Relaxed structures: V2Au

Biaxial strain was applied to V2Au in the (100) plane. Positive strain is tensile. The atoms and the rest of the lattice relaxed, so that the only stress is the imposed one.

V2Au (C2/m), relaxed in PBEsol:
{"group": "C2/m", "cell": {"a": 9.298, "b": 3.15, "c": 6.151, "beta": 107.64}, "sites": [["Au", "4i", 0.1616, 0.5, 0.6028], ["V", "4i", 0.0138, 0, 0.2227], ["V", "4i", 0.1579, 0.5, 0.0645]]}

V2Au (C2/m), relaxed in HSE06:
{"group": "C2/m", "cell": {"a": 9.316, "b": 3.156, "c": 6.194, "beta": 107.05}, "sites": [["Au", "4i", 0.1608, 0.5, 0.6037], ["V", "4i", 0.0162, 0, 0.2206], ["V", "4i", 0.1553, 0.5, 0.0659]]}

V2Au (C2/m), relaxed in HISS:
{"group": "C2/m", "cell": {"a": 9.272, "b": 3.143, "c": 6.191, "beta": 106.73}, "sites": [["Au", "4i", 0.1604, 0.5, 0.6037], ["V", "4i", 0.0174, 0, 0.2219], ["V", "4i", 0.1543, 0.5, 0.0661]]}

V2Au (C2/m), -0.5% biaxial strain in the (100) plane, relaxed in r2SCAN:
{"group": "C2/m", "cell": {"a": 9.411, "b": 3.155, "c": 6.165, "beta": 107.49}, "sites": [["Au", "4i", 0.1614, 0.5, 0.6028], ["V", "4i", 0.0132, 0, 0.2232], ["V", "4i", 0.1571, 0.5, 0.0657]]}

V2Au (C2/m), -0.5% biaxial strain in the (100) plane, relaxed in PBEsol:
{"group": "C2/m", "cell": {"a": 9.346, "b": 3.134, "c": 6.12, "beta": 107.48}, "sites": [["Au", "4i", 0.1616, 0.5, 0.6027], ["V", "4i", 0.0136, 0, 0.2232], ["V", "4i", 0.1576, 0.5, 0.0647]]}

V2Au (C2/m), -0.5% biaxial strain in the (100) plane, relaxed in HSE06:
{"group": "C2/m", "cell": {"a": 9.358, "b": 3.143, "c": 6.161, "beta": 106.95}, "sites": [["Au", "4i", 0.1607, 0.5, 0.6033], ["V", "4i", 0.0158, 0, 0.2209], ["V", "4i", 0.1551, 0.5, 0.0663]]}

V2Au (C2/m), -0.5% biaxial strain in the (100) plane, relaxed in HISS:
{"group": "C2/m", "cell": {"a": 9.318, "b": 3.127, "c": 6.159, "beta": 106.63}, "sites": [["Au", "4i", 0.1604, 0.5, 0.6035], ["V", "4i", 0.0173, 0, 0.2222], ["V", "4i", 0.1541, 0.5, 0.0663]]}

V2Au (C2/m), +0.5% biaxial strain in the (100) plane, relaxed in r2SCAN:
{"group": "C2/m", "cell": {"a": 9.319, "b": 3.187, "c": 6.227, "beta": 107.77}, "sites": [["Au", "4i", 0.1615, 0.5, 0.6034], ["V", "4i", 0.0136, 0, 0.2225], ["V", "4i", 0.1577, 0.5, 0.0651]]}

V2Au (C2/m), +0.5% biaxial strain in the (100) plane, relaxed in PBEsol:
{"group": "C2/m", "cell": {"a": 9.255, "b": 3.165, "c": 6.182, "beta": 107.77}, "sites": [["Au", "4i", 0.1616, 0.5, 0.603], ["V", "4i", 0.0139, 0, 0.2224], ["V", "4i", 0.1582, 0.5, 0.0643]]}

V2Au (C2/m), +0.5% biaxial strain in the (100) plane, relaxed in HSE06:
{"group": "C2/m", "cell": {"a": 9.27, "b": 3.174, "c": 6.223, "beta": 107.12}, "sites": [["Au", "4i", 0.1608, 0.5, 0.604], ["V", "4i", 0.0165, 0, 0.2204], ["V", "4i", 0.1555, 0.5, 0.0656]]}

V2Au (C2/m), +0.5% biaxial strain in the (100) plane, relaxed in HISS:
{"group": "C2/m", "cell": {"a": 9.229, "b": 3.158, "c": 6.221, "beta": 106.81}, "sites": [["Au", "4i", 0.1605, 0.5, 0.604], ["V", "4i", 0.0176, 0, 0.2217], ["V", "4i", 0.1545, 0.5, 0.0659]]}

V2Au (C2/m), +1% biaxial strain in the (100) plane, relaxed in r2SCAN:
{"group": "C2/m", "cell": {"a": 9.277, "b": 3.203, "c": 6.258, "beta": 107.89}, "sites": [["Au", "4i", 0.1616, 0.5, 0.6037], ["V", "4i", 0.0137, 0, 0.2222], ["V", "4i", 0.158, 0.5, 0.0648]]}

V2Au (C2/m), +1% biaxial strain in the (100) plane, relaxed in PBEsol:
{"group": "C2/m", "cell": {"a": 9.214, "b": 3.181, "c": 6.213, "beta": 107.91}, "sites": [["Au", "4i", 0.1617, 0.5, 0.6033], ["V", "4i", 0.014, 0, 0.2221], ["V", "4i", 0.1585, 0.5, 0.064]]}

V2Au (C2/m), +1% biaxial strain in the (100) plane, relaxed in HSE06:
{"group": "C2/m", "cell": {"a": 9.229, "b": 3.19, "c": 6.254, "beta": 107.2}, "sites": [["Au", "4i", 0.161, 0.5, 0.6043], ["V", "4i", 0.0167, 0, 0.2202], ["V", "4i", 0.1556, 0.5, 0.0653]]}

V2Au (C2/m), +1% biaxial strain in the (100) plane, relaxed in HISS:
{"group": "C2/m", "cell": {"a": 9.188, "b": 3.174, "c": 6.252, "beta": 106.88}, "sites": [["Au", "4i", 0.1606, 0.5, 0.6043], ["V", "4i", 0.0177, 0, 0.2216], ["V", "4i", 0.1546, 0.5, 0.0656]]}

V2Au (C2/m), +1% biaxial strain in the (100) plane, other dimensions held, relaxed in r2SCAN:
{"group": "C2/m", "cell": {"a": 9.372, "b": 3.203, "c": 6.258, "beta": 107.81}, "sites": [["Au", "4i", 0.1616, 0.5, 0.6038], ["V", "4i", 0.0134, 0, 0.2218], ["V", "4i", 0.1574, 0.5, 0.0651]]}

V2Au (C2/m), +1% biaxial strain in the (100) plane, other dimensions held, relaxed in PBEsol:
{"group": "C2/m", "cell": {"a": 9.307, "b": 3.181, "c": 6.213, "beta": 107.81}, "sites": [["Au", "4i", 0.1617, 0.5, 0.6034], ["V", "4i", 0.0136, 0, 0.2218], ["V", "4i", 0.1579, 0.5, 0.0643]]}

V2Au (C2/m), +1% biaxial strain in the (100) plane, other dimensions held, relaxed in HSE06:
{"group": "C2/m", "cell": {"a": 9.323, "b": 3.19, "c": 6.254, "beta": 107.17}, "sites": [["Au", "4i", 0.1608, 0.5, 0.6044], ["V", "4i", 0.0166, 0, 0.2195], ["V", "4i", 0.1551, 0.5, 0.0656]]}

V2Au (C2/m), +1% biaxial strain in the (100) plane, other dimensions held, relaxed in HISS:
{"group": "C2/m", "cell": {"a": 9.278, "b": 3.174, "c": 6.252, "beta": 106.86}, "sites": [["Au", "4i", 0.1605, 0.5, 0.6043], ["V", "4i", 0.0176, 0, 0.221], ["V", "4i", 0.1541, 0.5, 0.0657]]}
